Relaxed structures: PtTe2O6F2

In PtTe2O6F2, every Pt atom was replaced by Ni or Pd. Each began in the structure of PtTe2O6F2, and the atoms and the lattice relaxed within its symmetry.

NiTe2O6F2 (P-3), spin-polarized, relaxed in rev-vdW-DF2 (VASP):
{"group": "P-3", "cell": {"a": 5.431, "c": 5.701}, "sites": [["F", "2d", "1/3", "2/3", 0.4146], ["Ni", "1a", 0, 0, 0], ["O", "6g", 0.049, 0.6891, 0.8469], ["Te", "2d", "1/3", "2/3", 0.0782]]}

PdTe2O6F2 (P-3), unstable to distortion according to a learned potential, relaxed in rev-vdW-DF2 (VASP) (doubtful: two programs disagree under rev-vdW-DF2):
{"group": "P-3", "cell": {"a": 5.601, "c": 5.766}, "sites": [["F", "2d", "1/3", "2/3", 0.4374], ["O", "6g", 0.0461, 0.7028, 0.8447], ["Pd", "1a", 0, 0, 0], ["Te", "2d", "1/3", "2/3", 0.1018]]}

NiTe2O6F2 (P-3), held on the lattice of PtTe2O6F2, spin-polarized, relaxed in r2SCAN+rVV10 (VASP):
{"group": "P-3", "cell": {"a": 5.679, "c": 5.583}, "sites": [["F", "2d", "1/3", "2/3", 0.3776], ["Ni", "1a", 0, 0, 0], ["O", "6g", 0.0529, 0.6874, 0.8559], ["Te", "2d", "1/3", "2/3", 0.0406]]}

NiTe2O6F2 (P-3), held on the lattice of PtTe2O6F2, spin-polarized, relaxed in rev-vdW-DF2 (VASP):
{"group": "P-3", "cell": {"a": 5.664, "c": 5.696}, "sites": [["F", "2d", "1/3", "2/3", 0.3917], ["Ni", "1a", 0, 0, 0], ["O", "6g", 0.0486, 0.6893, 0.8547], ["Te", "2d", "1/3", "2/3", 0.0547]]}
